La5LiS8 (I-4)

This crystal was built from La5AgS8 (I-4) by replacing Ag by Li.

The geometry is from r2SCAN (our DFT code, 500 eV cutoff) under symmetry constraints. Single-point runs followed with the hybrid HSE06 (VASP). Values from PBEsol (our DFT code) and the machine-learned potential PET-OMat-S+D3(BJ) follow a separate relaxation.

Computing times, on virtual CPUs of a shared AMD EPYC server
Method | k-points | One run
r2SCAN (our DFT code) | 4×4×4 | 82 s on 1 CPU
PBEsol (our DFT code) | 4×4×4 | 42 s on 1 CPU
SCAN (VASP) | 4×4×4 | not given
TASK (VASP) | 4×4×4 | not given
B1WC (VASP) | 2×2×2 | not given
HSE06 (VASP) | 2×2×2 | not given
PET-OMat-S+D3(BJ) | n/a | under 1 s on 1 CPU
One run is the wall time to compute the 14-atom cell from scratch, at fixed geometry with those k-points, plus any analysis of its bands, orbitals and charges, which differs between methods.

The formation energy's elemental references include the S8 molecule.

{"space_group": "I-4 (No. 82)", "abc_angstrom": [8.699, 8.699, 8.776], "angles": [90, 90, 90], "sites": [["S", "8g", 0.0697, 0.6811, 0.0474], ["S", "8g", 0.1812, 0.0759, 0.3133], ["Li", "2a", 0, 0, 0], ["La", "2d", 0.5, 0, 0.25], ["La", "8g", 0.2482, 0.3685, 0.13]]}

Li has 8 S at 2.87 to 3.24 Å; La has 8 S at 2.89 to 3.21 Å.

Band gap (eV): r2SCAN gives 2.25, HSE06 gives 2.80, PBEsol gives 1.70
Formation energy (eV/atom): r2SCAN gives −2.419, PBEsol gives −2.161, PET-OMat-S+D3(BJ) gives −2.267
Volume per atom (Å³): r2SCAN gives 23.72, PBEsol gives 22.55, PET-OMat-S+D3(BJ) gives 22.65
Harmonic-mean electron mass (m_e): r2SCAN gives 0.713, PBEsol gives 0.623
Harmonic-mean hole mass (m_e): PBEsol gives 0.95
Long-wavelength refractive index: r2SCAN gives 2.62, PBEsol gives 2.86

In r2SCAN the valence edge is mainly S p; the conduction edge is mainly La d.

At 0 K, r2SCAN finds it unstable, with imaginary vibration at the zone centre (down to 41i cm⁻¹).